Relaxed structures: LaInO3

One point defect at a time was put into LaInO3: O vacancy (site 1 of 3); O vacancy (site 3 of 3); La vacancy. The perfect cell has 30 atoms. Its lattice was held, and the atoms relaxed.

LaInO3 (P21/m), relaxed in r2SCAN:
{"group": "P2_1/m", "cell": {"a": 6.134, "b": 4.114, "c": 6.7, "beta": 105.23}, "sites": [["In", "2e", 0.4917, 0.75, 0.694], ["La", "2e", 0.0232, 0.75, 0.2476], ["O", "2e", 0.1465, 0.75, 0.6528], ["O", "2e", 0.1875, 0.25, 0.0997], ["O", "2e", 0.4507, 0.75, 0.3567]]}

A neutral O vacancy (site 1 of 3) in LaInO3 (P21/m), 30-atom cell, relaxed in r2SCAN:
29
Lattice="6.1337 -4.114 0.0485 -4.3226 0 -6.4995 6.1337 8.228 0.0485" pbc="T T T"
O 2.728 -3.051 -5.779
O 2.767 1.029 -5.803
O 2.781 5.11 -5.772
La 1.489 -0.996 -4.947
La 1.539 3.066 -4.845
La 7.674 3.078 -4.846
In 4.403 5.147 -4.451
In 4.367 0.984 -4.429
In -1.809 1.07 -4.444
O 0.264 1.014 -4.165
O 6.426 1.009 -4.232
O 3.977 3.08 -4.16
O 3.925 7.204 -4.159
O 3.8 -1.024 -4.075
O 6.447 5.186 -4.104
O 4.102 1.047 -2.273
O 1.561 3.095 -2.263
O 4.037 5.126 -2.275
O 4.001 -3.096 -2.239
O 7.703 3.046 -2.21
In 3.605 3.065 -1.979
In 9.763 3.074 -1.928
In 3.247 -0.982 -1.762
La 6.449 1.008 -1.591
La 0.206 1.176 -1.571
La 6.446 5.01 -1.508
O 5.206 -1.024 -0.652
O 5.344 7.175 -0.728
O 5.211 3.115 -0.617

A neutral O vacancy (site 1 of 3) in LaInO3 (P21/m), 30-atom cell, relaxed in PBEsol:
29
Lattice="6.1177 -4.0912 0.0419 -4.3048 0 -6.4538 6.1177 8.1824 0.0419" pbc="T T T"
O 2.716 -3.036 -5.754
O 2.746 1.022 -5.773
O 2.767 5.085 -5.744
La 1.487 -0.988 -4.915
La 1.542 3.049 -4.813
La 7.668 3.058 -4.826
In 4.36 0.975 -4.41
In -1.796 1.068 -4.418
In 4.406 5.117 -4.439
O 6.42 1.004 -4.215
O 0.277 1.013 -4.135
O 3.944 3.061 -4.146
O 6.45 5.151 -4.088
O 3.906 7.165 -4.143
O 3.759 -1.018 -4.048
O 4.099 1.036 -2.252
O 1.547 3.085 -2.253
O 4.057 5.096 -2.258
O 4.001 -3.072 -2.217
O 7.679 3.023 -2.207
In 3.59 3.047 -1.963
In 9.74 3.056 -1.918
In 3.227 -0.977 -1.732
La 6.428 1.004 -1.589
La 0.205 1.175 -1.563
La 6.432 4.975 -1.511
O 5.359 7.135 -0.732
O 5.212 -1.016 -0.65
O 5.216 3.095 -0.617

A neutral O vacancy (site 1 of 3) in LaInO3 (P21/m), 30-atom cell, relaxed in HSE06:
29
Lattice="6.1546 -4.0887 -0.0084 -4.2772 0 -6.4924 6.1546 8.1774 -0.0084" pbc="T T T"
O 2.776 -3.037 -5.825
O 2.809 1.023 -5.846
O 2.821 5.082 -5.816
La 1.534 -0.993 -5.002
La 7.736 3.06 -4.954
La 1.573 3.049 -4.89
In 4.408 0.979 -4.48
In 4.443 5.115 -4.501
In -1.782 1.063 -4.44
O 6.463 1.006 -4.335
O 0.286 1.008 -4.211
O 3.971 3.061 -4.205
O 6.486 5.15 -4.211
O 3.929 7.159 -4.201
O 3.814 -1.017 -4.128
O 4.088 -3.075 -2.301
O 4.18 1.04 -2.331
O 7.771 3.03 -2.256
O 1.606 3.079 -2.269
O 4.117 5.094 -2.332
In 3.647 3.044 -2.033
In 9.828 3.058 -2.037
In 3.309 -0.979 -1.821
La 6.502 1.003 -1.644
La 0.24 1.169 -1.573
La 6.485 4.975 -1.561
O 5.381 7.132 -0.782
O 5.267 -1.02 -0.718
O 5.253 3.097 -0.678

A neutral O vacancy (site 3 of 3) in LaInO3 (P21/m), 30-atom cell, relaxed in r2SCAN:
29
Lattice="6.1337 -4.114 0.0485 -4.3226 0 -6.4995 6.1337 8.228 0.0485" pbc="T T T"
O 2.71 -3.114 -5.814
O 2.705 1.061 -5.824
O 2.732 5.138 -5.805
La 1.415 3.084 -4.87
La 7.62 3.119 -4.83
La 1.676 -1.071 -4.731
O 4.083 -1.043 -4.546
In -1.708 1.023 -4.545
In 4.324 5.156 -4.452
In 4.337 1.015 -4.431
O 0.356 0.938 -4.206
O 6.408 1.099 -4.151
O 3.833 3.079 -4.113
O 6.374 5.151 -4.146
O 3.874 7.225 -4.127
O 4.153 -2.999 -2.315
O 1.64 -1.091 -2.303
O 4.011 0.957 -2.275
O 3.906 5.154 -2.271
O 7.672 3.149 -2.176
O 1.418 3.078 -2.142
In 3.501 3.055 -1.949
In 9.724 3.164 -1.938
La 0.421 0.878 -1.685
La 6.493 1.17 -1.606
La 6.377 5.143 -1.559
In 3.577 -1.069 -1.307
O 5.152 3.096 -0.656
O 5.206 7.197 -0.668

A neutral O vacancy (site 3 of 3) in LaInO3 (P21/m), 30-atom cell, relaxed in PBEsol:
29
Lattice="6.1177 -4.0912 0.0419 -4.3048 0 -6.4538 6.1177 8.1824 0.0419" pbc="T T T"
O 2.687 -3.102 -5.788
O 2.688 1.061 -5.792
O 2.721 5.11 -5.776
La 1.432 3.065 -4.838
La 7.611 3.1 -4.807
La 1.668 -1.066 -4.705
O 4.037 -1.039 -4.563
In -1.694 1.02 -4.525
In 4.335 1.003 -4.405
In 4.328 5.128 -4.438
O 0.371 0.94 -4.182
O 6.409 1.086 -4.13
O 3.812 3.058 -4.09
O 6.376 5.119 -4.13
O 3.853 7.19 -4.109
O 4.166 -2.965 -2.292
O 1.618 -1.084 -2.303
O 3.924 5.126 -2.255
O 4.036 0.936 -2.241
O 7.647 3.133 -2.173
O 1.409 3.06 -2.126
In 3.491 3.033 -1.925
In 9.699 3.154 -1.927
La 0.418 0.87 -1.678
La 6.479 1.167 -1.605
La 6.357 5.115 -1.562
In 3.542 -1.065 -1.265
O 5.161 3.081 -0.653
O 5.21 7.156 -0.666

A neutral O vacancy (site 3 of 3) in LaInO3 (P21/m), 30-atom cell, relaxed in HSE06:
29
Lattice="6.1546 -4.0887 -0.0084 -4.2772 0 -6.4924 6.1546 8.1774 -0.0084" pbc="T T T"
O 2.744 -3.086 -5.867
O 2.745 1.046 -5.874
O 2.79 5.107 -5.854
La 1.483 3.059 -4.931
La 7.687 3.095 -4.947
La 1.674 -1.056 -4.764
O 4.026 -1.036 -4.523
In -1.704 1.03 -4.53
In 4.383 0.998 -4.482
In 4.378 5.123 -4.511
O 6.453 1.081 -4.266
O 0.361 0.962 -4.244
O 3.851 3.052 -4.167
O 6.422 5.102 -4.241
O 3.893 7.184 -4.181
O 4.22 -2.989 -2.358
O 1.656 -1.063 -2.326
O 4.123 0.958 -2.324
O 4.007 5.118 -2.342
O 7.746 3.116 -2.235
O 1.487 3.059 -2.143
In 9.796 3.135 -2.054
In 3.562 3.034 -2.012
La 0.436 0.882 -1.686
La 6.551 1.16 -1.673
La 6.434 5.108 -1.621
In 3.613 -1.056 -1.377
O 5.207 3.086 -0.719
O 5.254 7.142 -0.732

A neutral La vacancy in LaInO3 (P21/m), 30-atom cell, spin-polarized, relaxed in r2SCAN:
29
Lattice="6.1337 -4.114 0.0485 -4.3226 0 -6.4995 6.1337 8.228 0.0485" pbc="T T T"
O -3.031 0.777 -6.075
O 3.233 1.575 -5.964
O 2.804 5.087 -5.8
La 1.505 3.109 -4.812
La 7.637 3.051 -4.819
In -1.679 0.988 -4.49
In 4.433 5.162 -4.528
In 4.438 0.924 -4.439
O 3.907 -1.072 -4.246
O 6.462 1.01 -4.074
O 3.906 3.016 -4.091
O 6.393 4.894 -4.113
O 3.925 7.187 -4.092
O 0.282 1.272 -4.033
O 3.973 5.06 -2.353
O 3.868 -3.096 -2.288
O 4.07 0.976 -2.279
In 3.352 -1.055 -2.183
O 7.624 3.066 -2.231
O 1.541 3.09 -2.086
In 3.561 3.033 -1.867
In 9.637 3.031 -1.894
O 1.408 -0.926 -1.691
La 0.175 1.104 -1.67
La 6.434 5.125 -1.601
La 6.514 1.057 -1.515
O 4.981 -0.791 -0.851
O 5.16 3.065 -0.578
O 5.016 7.134 -0.577

A neutral La vacancy in LaInO3 (P21/m), 30-atom cell, spin-polarized, relaxed in PBEsol:
29
Lattice="6.1177 -4.0912 0.0419 -4.3048 0 -6.4538 6.1177 8.1824 0.0419" pbc="T T T"
O -3.05 0.675 -6.052
O 3.137 1.47 -5.982
O 2.83 5.049 -5.757
La 7.644 3.023 -4.788
La 1.542 3.052 -4.781
In -1.74 1.013 -4.482
In 4.417 0.96 -4.48
In 4.459 5.127 -4.472
O 3.844 -1.035 -4.207
O 6.448 0.979 -4.116
O 6.427 4.885 -4.054
O 3.921 7.136 -4.051
O 0.221 1.295 -3.988
O 3.942 3.043 -4.036
O 3.782 -3.082 -2.292
O 4.013 1.03 -2.32
O 4.042 5.087 -2.285
O 7.591 3.027 -2.238
In 3.395 -1.003 -2.11
O 1.556 3.089 -2.138
In 9.599 3.02 -1.854
In 3.566 3.064 -1.862
O 1.425 -0.923 -1.649
La 0.146 1.162 -1.6
La 6.455 5.071 -1.586
La 6.435 0.987 -1.531
O 5.103 -0.926 -0.935
O 5.167 3.063 -0.573
O 5.017 7.144 -0.553
